Orthorhombic YHfCoNi from first principles

This crystal was modelled from YScCoNi (Pc; itself made from YNi by substitution) by replacing Sc by Hf.

VASP relaxed the cell in PBE, with PBE PAW potentials (Co, Ni, Y_sv, Hf_pv), a 450 eV cutoff, Gaussian smearing of 0.1 eV. A copy was also relaxed with the machine-learned potential SevenNet-0.

Computing times, on virtual CPUs of a shared server
Method | k-points | One run
PBE (VASP) | 9×7×5 | not given
TPSS (Quantum ESPRESSO) | 9×7×5 | 10 min on 12 CPUs
SevenNet-0 | n/a | under 1 s on 1 CPU
One run is the wall time to compute the 8-atom cell from scratch, at fixed geometry with those k-points, plus any analysis of its bands, orbitals and charges, which differs between methods.

The density of states is a broadened average over interpolated bands, and can be 20% or more from the value at the Fermi level itself. The properties listed below are for a state with no moment on Co or Ni.

Orthorhombic, Pmc21 (No. 26), with a = 4.233 Å, b = 5.136 Å, c = 6.546 Å
Hf 2a (0, 0.115, 0.682)
Co 2a (0, 0.366, 0.036)
Ni 2b (1/2, 0.098, 0.962)
Y 2b (1/2, 0.391, 0.321)

Formation energy (eV/atom): PBE gives −0.314, SevenNet-0 gives −0.329
Volume per atom (Å³): PBE gives 17.79, SevenNet-0 gives 17.91
Bulk modulus (GPa): SevenNet-0 gives 111
Density of states at E_F (states/eV per atom): PBE gives 0.77

It has no band gap in PBE.

At 0 K, SevenNet-0 finds no imaginary vibration in a supercell of 64 atoms.